MnCd3O4 (P4/mmm)

This crystal was modelled from CdO (Fm-3m) by replacing 25% of the Cd by Zn in an ordered pattern, then replacing Zn by Mn.

Method
We optimised the atoms and lattice with plane-wave PBE in VASP, keeping the symmetry. For comparison we relaxed it with the machine-learned potential MACE-MPA-0.

Computing times, on virtual CPUs of a shared server
Method | k-points | One run
PBE (VASP) | 6×6×3 | 3.7 min on 6 CPUs
r2SCAN (VASP) | 6×6×3 | 8.9 min on 8 CPUs
MACE-MPA-0 | n/a | under 1 s on 1 CPU
One run is the wall time to compute the 16-atom cell from scratch, at fixed geometry with those k-points, plus any analysis of its bands, orbitals and charges, which differs between methods.

The relaxed crystal lies within 0.1 Å of the higher symmetry Pm-3m. In a test of crystals so near a higher symmetry, about one in twenty had stopped over 1 meV per atom short of its minimum. The density of states is a broadened average over interpolated bands, and can be 20% or more from the value at the Fermi level itself. PBE often misses the gap of magnetic compounds like this one. The formation energy's elemental references include antiferromagnetic fcc Mn. Bulk MnCd3O4 was computed with one antiparallel order, which can lower its symmetry. At its relaxed geometry under PBE, the parallel order ends about 20 meV per magnetic atom higher, and no other order was tried. A review of the runs doubts the density of states, as the average over energy may be centred away from the program's own Fermi level.

Structure
The crystal is tetragonal, P4/mmm (No. 123), with a = 4.706 Å, c = 4.738 Å. Its sites are O 1d (1/2, 1/2, 1/2), 2f (0, 1/2, 0), 1b (0, 0, 1/2); Mn 1a (0, 0, 0); Cd 2e (0, 1/2, 1/2), 1c (1/2, 1/2, 0).

Properties
Property | Method and value
Formation energy (eV/atom) | PBE gives −1.048
Volume per atom (Å³) | PBE gives 13.12, MACE-MPA-0 gives 13.16
Bulk modulus (GPa) | MACE-MPA-0 gives 132
Density of states within 0.4 eV of E_F (states/eV per atom) | PBE gives 0.06

It has no band gap in PBE, and the states at the Fermi level are mainly Mn d and O p.

Stability
At 0 K, MACE-MPA-0 finds it unstable, with imaginary vibration in a supercell of 64 atoms (down to 46i cm⁻¹).